Computed properties of TiW2NbO8 (Cmm2)

This crystal was modelled from TiV2NbO8 (Cmm2; itself made from VO2 by substitution) by replacing V by W.

How was it computed?
PBE: plane-wave DFT (VASP), gave the structure
PET-OMat-S: machine-learned potential, relaxed for itself
LAK: meta-GGA DFT (VASP), at the PBE geometry

Computing times, on virtual CPUs of a shared server
Method | k-points | One run
PBE (VASP) | 7×7×5 | 3.9 min on 1 CPU
LAK (VASP) | 7×7×5 | 5.5 min on 2 CPUs
PET-OMat-S | n/a | under 1 s on 1 CPU
One run is the wall time to compute the 12-atom cell from scratch, at fixed geometry with those k-points, plus any analysis of its bands, orbitals and charges, which differs between methods.

The density of states is a broadened average over interpolated bands, and can be 20% or more from the value at the Fermi level itself.

Where are the atoms?
data_TiW2NbO8
_symmetry_space_group_name_H-M 'Cmm2'
_symmetry_Int_Tables_number 35
_cell_length_a 6.814
_cell_length_b 6.933
_cell_length_c 5.794
_cell_angle_alpha 90
_cell_angle_beta 90
_cell_angle_gamma 90
loop_
_atom_site_label
_atom_site_fract_x
_atom_site_fract_y
_atom_site_fract_z
O1 0.2829 0 0.9851
O2 0 0.2211 0.2451
O3 0.298 0 0.5078
O4 0 0.2112 0.7581
Ti1 0 0.5 0.2403
W1 0 0 0.0256
W2 0 0.5 0.7615
Nb1 0 0 0.4801

What is known of its stability?
At 0 K, PET-OMat-S finds it unstable, with imaginary vibration at the zone centre (down to 146i cm⁻¹).

What does the calculation predict?
Property | Method and value
Formation energy (eV/atom) | PBE gives −2.323
Volume per atom (Å³) | PBE gives 11.41, PET-OMat-S gives 11.99
Density of states within 0.4 eV of E_F (states/eV per atom) | PBE gives 0.38, LAK gives 0.33

It has no band gap in PBE, and the states at the Fermi level are mainly W d and Ti d. Local-orbital PBE in the program CP2K has no result, as it didn't converge within the allowed steps.